Relaxed structures: In3Al2As4Sb

Films of In3Al2As4Sb were cut with (010) or (100) faces. Each has the bulk's composition, and bare surfaces. Indices refer to the conventional cell of the ordered crystal (Imm2). On the tetragonal axes of the simpler crystal in which Al and In aren't told apart, (010) is of the type {100} and (100) is of the type {100}. The in-plane lattice was held at the bulk's, and all atoms relaxed.

In3Al2As4Sb (Imm2), relaxed in PBEsol:
{"group": "Imm2", "cell": {"a": 4.245, "b": 4.261, "c": 29.962}, "sites": [["Al", "2b", 0, 0.5, 0.4484], ["Al", "2b", 0, 0.5, 0.6543], ["As", "2a", 0, 0, 0.1985], ["As", "2a", 0, 0, 0.405], ["As", "2a", 0, 0, 0.8018], ["As", "2a", 0, 0, 0.9921], ["In", "2b", 0, 0.5, 0.0437], ["In", "2b", 0, 0.5, 0.2504], ["In", "2b", 0, 0.5, 0.853], ["Sb", "2a", 0, 0, 0.6027]]}

The (010) surface of In3Al2As4Sb (Imm2), 8.5 Å film, relaxed in HSE06:
40
Lattice="30.117 0 0 0 4.2522 0 0 0 19.3919" pbc="T T F"
Sb 26.927 2.126 6.147
As 9.065 2.126 6.159
As 15.386 2.126 6.243
As 21.011 2.126 6.249
As 2.796 2.126 6.34
Al 10.15 0 6.857
In 4.123 0 7.033
In 22.305 0 7.041
Al 16.395 0 7.059
In 28.402 0 7.086
In 7.718 2.126 8.449
In 13.888 2.126 8.429
Al 1.65 2.126 8.514
In 19.669 2.126 8.53
Al 25.652 2.126 8.495
Sb 12.093 0 8.638
As 0.313 0 8.714
As 6.159 0 8.652
As 24.308 0 8.719
As 18.101 0 8.792
As 3.042 2.126 10.6
As 9.25 2.126 10.673
As 15.372 2.126 10.678
As 21.218 2.126 10.74
Sb 27.152 2.126 10.754
In 4.61 0 10.862
Al 10.594 0 10.897
Al 16.708 0 10.878
In 22.776 0 10.943
In 28.946 0 10.963
Al 1.336 2.126 12.333
In 13.344 2.126 12.306
In 7.247 2.126 12.351
In 19.182 2.126 12.359
Al 25.209 2.126 12.535
As 0.327 0 13.149
As 5.952 0 13.143
As 17.855 0 13.051
Sb 11.869 0 13.245
As 24.124 0 13.233

The (010) surface of In3Al2As4Sb (Imm2), 8.5 Å film, relaxed in PBEsol:
40
Lattice="29.9623 0 0 0 4.245 0 0 0 19.3919" pbc="T T F"
Sb 26.8 2.122 6.132
As 8.996 2.122 6.163
As 15.286 2.122 6.234
As 20.892 2.122 6.243
As 2.789 2.122 6.333
Al 10.077 0 6.887
In 4.1 0 7.067
Al 16.288 0 7.075
In 22.175 0 7.063
In 28.249 0 7.117
In 13.826 2.122 8.435
Al 1.655 2.122 8.51
In 7.692 2.122 8.469
In 19.57 2.122 8.526
Al 25.535 2.122 8.479
As 0.327 0 8.722
As 6.139 0 8.674
Sb 12.036 0 8.653
As 24.198 0 8.712
As 18.01 0 8.795
As 3.029 2.122 10.597
As 9.217 2.122 10.68
As 15.308 2.122 10.67
As 21.121 2.122 10.718
Sb 27.017 2.122 10.739
In 4.589 0 10.865
Al 10.554 0 10.913
Al 16.636 0 10.882
In 22.673 0 10.923
In 28.807 0 10.957
Al 1.307 2.122 12.316
In 7.194 2.122 12.329
In 13.268 2.122 12.275
In 19.081 2.122 12.325
Al 25.059 2.122 12.505
As 5.911 0 13.149
As 17.77 0 13.059
As 0.305 0 13.158
As 23.978 0 13.229
Sb 11.819 0 13.26

The (010) surface of In3Al2As4Sb (Imm2), 8.5 Å film, relaxed in r2SCAN:
40
Lattice="30.1202 0 0 0 4.2524 0 0 0 19.3919" pbc="T T F"
Sb 26.93 2.126 6.142
As 9.062 2.126 6.163
As 15.392 2.126 6.246
As 21.003 2.126 6.246
As 2.797 2.126 6.344
Al 10.147 0 6.847
In 4.127 0 7.031
Al 16.401 0 7.049
In 22.3 0 7.036
In 28.411 0 7.079
In 13.893 2.126 8.434
Al 1.651 2.126 8.516
In 7.722 2.126 8.459
In 19.669 2.126 8.532
Al 25.655 2.126 8.494
Sb 12.091 0 8.63
As 0.319 0 8.708
As 6.162 0 8.654
As 24.313 0 8.708
As 18.098 0 8.787
As 3.038 2.126 10.604
As 9.253 2.126 10.684
As 15.379 2.126 10.684
As 21.222 2.126 10.738
Sb 27.151 2.126 10.762
In 4.609 0 10.86
Al 10.595 0 10.898
Al 16.712 0 10.876
In 22.782 0 10.933
In 28.953 0 10.958
Al 1.34 2.126 12.343
In 13.35 2.126 12.313
In 7.24 2.126 12.356
In 19.187 2.126 12.361
Al 25.207 2.126 12.545
As 17.857 0 13.047
As 0.332 0 13.146
As 5.943 0 13.146
Sb 11.87 0 13.25
As 24.122 0 13.229

The (100) surface of In3Al2As4Sb (Imm2), 8.5 Å film, relaxed in HSE06:
40
Lattice="4.2694 0 0 0 30.117 0 0 0 19.3675" pbc="T T F"
As 2.135 8.977 5.875
As 2.135 15.642 6.147
As 2.135 2.482 6.26
As 2.135 21.365 6.514
Sb 2.135 26.901 6.491
In 0 7.695 6.647
In 0 14.243 6.659
Al 0 1.534 7.145
In 0 20.009 7.181
Al 0 25.753 7.527
Al 2.135 10.284 7.959
Sb 0 11.867 8.106
In 2.135 4.168 8.307
As 0 5.736 8.362
Al 2.135 16.579 8.42
As 0 17.897 8.708
In 2.135 28.486 8.847
In 2.135 22.493 8.908
As 0 30.069 8.993
As 0 24.049 9.263
As 2.135 8.99 10.104
As 2.135 15.011 10.375
In 0 7.434 10.46
In 0 13.428 10.52
As 2.135 2.839 10.66
Al 0 1.52 10.948
As 2.135 20.795 11.006
In 0 19.226 11.06
Sb 2.135 26.925 11.262
Al 0 25.343 11.409
Al 2.135 10.695 11.84
In 2.135 4.951 12.187
Al 2.135 16.593 12.222
In 2.135 22.754 12.721
In 2.135 29.302 12.709
As 0 6.306 12.854
Sb 0 11.842 12.876
As 0 17.54 13.108
As 0 0.583 13.221
As 0 24.036 13.493

The (100) surface of In3Al2As4Sb (Imm2), 8.5 Å film, relaxed in PBEsol:
40
Lattice="4.2612 0 0 0 29.9623 0 0 0 19.3675" pbc="T T F"
As 2.131 8.927 5.834
As 2.131 15.594 6.145
As 2.131 2.453 6.24
As 2.131 21.281 6.544
Sb 2.131 26.762 6.509
In 0 7.662 6.645
In 0 14.203 6.689
Al 0 1.52 7.155
In 0 19.931 7.233
Al 0 25.629 7.575
Al 2.131 10.219 7.922
Sb 0 11.8 8.083
In 2.131 4.127 8.288
As 0 5.69 8.339
Al 2.131 16.495 8.429
As 0 17.802 8.731
In 2.131 22.369 8.948
In 2.131 28.321 8.872
As 0 29.9 9.004
As 0 23.917 9.306
As 2.131 8.936 10.062
In 0 7.388 10.419
As 2.131 14.919 10.364
In 0 13.34 10.496
As 2.131 2.821 10.637
Al 0 1.514 10.939
As 2.131 20.671 11.029
In 0 19.108 11.08
Sb 2.131 26.782 11.284
Al 0 25.2 11.445
Al 2.131 10.648 11.793
In 2.131 4.95 12.134
Al 2.131 16.502 12.212
In 2.131 22.643 12.722
In 2.131 29.184 12.679
As 0 6.3 12.823
Sb 0 11.781 12.858
As 0 17.434 13.127
As 0 0.613 13.222
As 0 23.908 13.533

The (100) surface of In3Al2As4Sb (Imm2), 8.5 Å film, relaxed in r2SCAN:
40
Lattice="4.27 0 0 0 30.1202 0 0 0 19.3675" pbc="T T F"
As 2.135 8.975 5.861
As 2.135 15.67 6.152
As 2.135 2.46 6.256
As 2.135 21.384 6.531
Sb 2.135 26.897 6.506
In 0 7.691 6.626
In 0 14.266 6.646
Al 0 1.516 7.132
In 0 20.023 7.191
Al 0 25.743 7.534
Al 2.135 10.283 7.941
Sb 0 11.871 8.073
In 2.135 4.157 8.296
As 0 5.727 8.339
Al 2.135 16.59 8.428
As 0 17.903 8.711
In 2.135 22.492 8.934
In 2.135 28.484 8.869
As 0 30.075 8.993
As 0 24.054 9.28
As 2.135 8.994 10.088
In 0 7.432 10.434
As 2.135 15.015 10.375
In 0 13.424 10.498
As 2.135 2.843 10.656
Al 0 1.53 10.939
As 2.135 20.788 11.029
In 0 19.217 11.072
Sb 2.135 26.931 11.295
Al 0 25.343 11.427
Al 2.135 10.683 11.833
In 2.135 4.963 12.177
Al 2.135 16.576 12.236
In 2.135 22.751 12.742
In 2.135 29.326 12.721
As 0 6.324 12.837
Sb 0 11.837 12.861
As 0 17.52 13.112
As 0 0.61 13.216
As 0 24.036 13.507
